Relaxed structures: VRu

In VRu, a fraction x of the V atoms was replaced by Zr. Every composition used one cell of 8 atoms with 4 of these sites, and the atoms and the lattice relaxed.

ZrV3Ru4 (Im-3m), spin-polarized, relaxed in PBEsol:
{"group": "Im-3m", "cell": {"a": 6.084}, "sites": [["Ru", "8c", 0.25, 0.25, 0.25], ["V", "6b", 0, 0, 0.5], ["Zr", "2a", 0, 0, 0]]}

ZrV3Ru4 (Im-3m), spin-polarized, relaxed in HSE06:
{"group": "Im-3m", "cell": {"a": 6.15}, "sites": [["Ru", "8c", 0.25, 0.25, 0.25], ["V", "6b", 0, 0, 0.5], ["Zr", "2a", 0, 0, 0]]}

ZrVRu2 (P4/mmm), spin-polarized, relaxed in r2SCAN:
{"group": "P4/mmm", "cell": {"a": 4.432, "c": 3.146}, "sites": [["Ru", "2e", 0, 0.5, 0.5], ["V", "1c", 0.5, 0.5, 0], ["Zr", "1a", 0, 0, 0]]}

ZrVRu2 (P4/mmm), spin-polarized, relaxed in PBEsol:
{"group": "P4/mmm", "cell": {"a": 4.392, "c": 3.115}, "sites": [["Ru", "2e", 0, 0.5, 0.5], ["V", "1c", 0.5, 0.5, 0], ["Zr", "1a", 0, 0, 0]]}

ZrVRu2 (P4/mmm), spin-polarized, relaxed in HSE06:
{"group": "P4/mmm", "cell": {"a": 4.434, "c": 3.145}, "sites": [["Ru", "2e", 0, 0.5, 0.5], ["V", "1c", 0.5, 0.5, 0], ["Zr", "1a", 0, 0, 0]]}

ZrVRu2 (P4/mmm), spin-polarized, relaxed in HISS:
{"group": "P4/mmm", "cell": {"a": 4.445, "c": 3.155}, "sites": [["Ru", "2e", 0, 0.5, 0.5], ["V", "1c", 0.5, 0.5, 0], ["Zr", "1a", 0, 0, 0]]}

Zr3VRu4 (Im-3m), spin-polarized, relaxed in PBEsol:
{"group": "Im-3m", "cell": {"a": 6.343}, "sites": [["Ru", "8c", 0.25, 0.25, 0.25], ["V", "2a", 0, 0, 0], ["Zr", "6b", 0, 0, 0.5]]}

Zr3VRu4 (Im-3m), spin-polarized, relaxed in HSE06:
{"group": "Im-3m", "cell": {"a": 6.394}, "sites": [["Ru", "8c", 0.25, 0.25, 0.25], ["V", "2a", 0, 0, 0], ["Zr", "6b", 0, 0, 0.5]]}

Zr3VRu4 (Im-3m), spin-polarized, relaxed in HISS:
{"group": "Im-3m", "cell": {"a": 6.391}, "sites": [["Ru", "8c", 0.25, 0.25, 0.25], ["V", "2a", 0, 0, 0], ["Zr", "6b", 0, 0, 0.5]]}

ZrRu (Pm-3m), relaxed in HSE06:
{"group": "Pm-3m", "cell": {"a": 3.248}, "sites": [["Ru", "1b", 0.5, 0.5, 0.5], ["Zr", "1a", 0, 0, 0]]}

ZrRu (Pm-3m), relaxed in HISS:
{"group": "Pm-3m", "cell": {"a": 3.247}, "sites": [["Ru", "1b", 0.5, 0.5, 0.5], ["Zr", "1a", 0, 0, 0]]}
